Relaxed structures: Si5Ge3Sn2

The amount of As in Si5Ge3Sn2 was varied, by putting it in place of one Ge atom (next to 1 Si and 3 Sn) in cells of 30 and 20 atoms. In each cell the atoms and the lattice relaxed.

Si5Ge3Sn2 (R3m), relaxed in PBE (VASP):
{"group": "R3m", "cell": {"a": 4.082, "c": 50.329}, "sites": [["Ge", "3a", 0, 0, 0.0521], ["Ge", "3a", 0, 0, 0.1014], ["Ge", "3a", 0, 0, 0.4976], ["Si", "3a", 0, 0, 0.2513], ["Si", "3a", 0, 0, 0.2984], ["Si", "3a", 0, 0, 0.4498], ["Si", "3a", 0, 0, 0.6456], ["Si", "3a", 0, 0, 0.9041], ["Sn", "3a", 0, 0, 0.6977], ["Sn", "3a", 0, 0, 0.852]]}

As substituting for Ge (next to 1 Si and 3 Sn) in Si5Ge3Sn2 (R3m), 11.1% As, relaxed in PBE (VASP):
30
Lattice="-6.1452 -3.5479 0.0238 6.1377 -3.535 -0.0119 1.9996 1.1544 16.7269" pbc="T T T"
Si -0.008 -4.724 1.084
Si -2.053 -1.187 1.074
Si 2.039 -1.18 1.062
Si -0.004 -2.359 1.747
Si 4.088 -2.359 1.729
Si -4.096 -2.368 1.759
Si -4.095 -2.371 4.129
Si -0.007 -2.357 4.117
Si 4.083 -2.362 4.099
Si -2.041 -3.552 4.777
Si 2.033 -3.545 4.761
Si 6.136 -3.522 4.753
Sn -2.118 -3.539 7.402
Sn 2.055 -3.533 7.385
Sn -0.029 -0.06 7.39
As -0.028 -4.735 8.494
Ge -2.074 -1.197 8.534
Ge 2.021 -1.193 8.522
Si -0.048 -4.747 10.932
Si -2.088 -1.206 10.936
Si 2.006 -1.201 10.924
Ge -4.129 -2.388 11.673
Ge -0.038 -2.377 11.661
Ge 4.049 -2.381 11.653
Ge 1.986 -5.922 14.142
Ge -0.049 -2.398 14.142
Ge 4.05 -2.381 14.134
Sn -2.099 -3.565 15.19
Sn 2.005 -3.561 15.186
Sn -0.042 -0.031 15.178

As substituting for Ge (next to 1 Si and 3 Sn) in Si5Ge3Sn2 (R3m), 16.7% As, relaxed in PBE (VASP):
20
Lattice="4.0838 0 0 -2.0419 -3.5367 0 -2.0419 1.1789 -33.6809" pbc="T T T"
Si 0 0 -32.627
Si -2.042 -1.179 -31.97
Si -2.042 -1.179 -29.599
Si 0 -2.358 -29.002
Sn 0 -2.358 -26.323
As 0 0 -25.058
Si 0 0 -22.611
Ge -2.042 -1.179 -21.908
Ge -2.042 -1.179 -19.419
Sn 0 -2.358 -18.37
Si 0 -2.358 -15.742
Si 0 0 -15.05
Si 0 0 -12.677
Si 2.042 -1.179 -11.981
Sn 2.042 -1.179 -9.356
Ge 0 -2.358 -8.295
Si 0 -2.358 -5.89
Ge 0 0 -5.127
Ge 0 0 -2.647
Sn 2.042 -1.179 -1.577
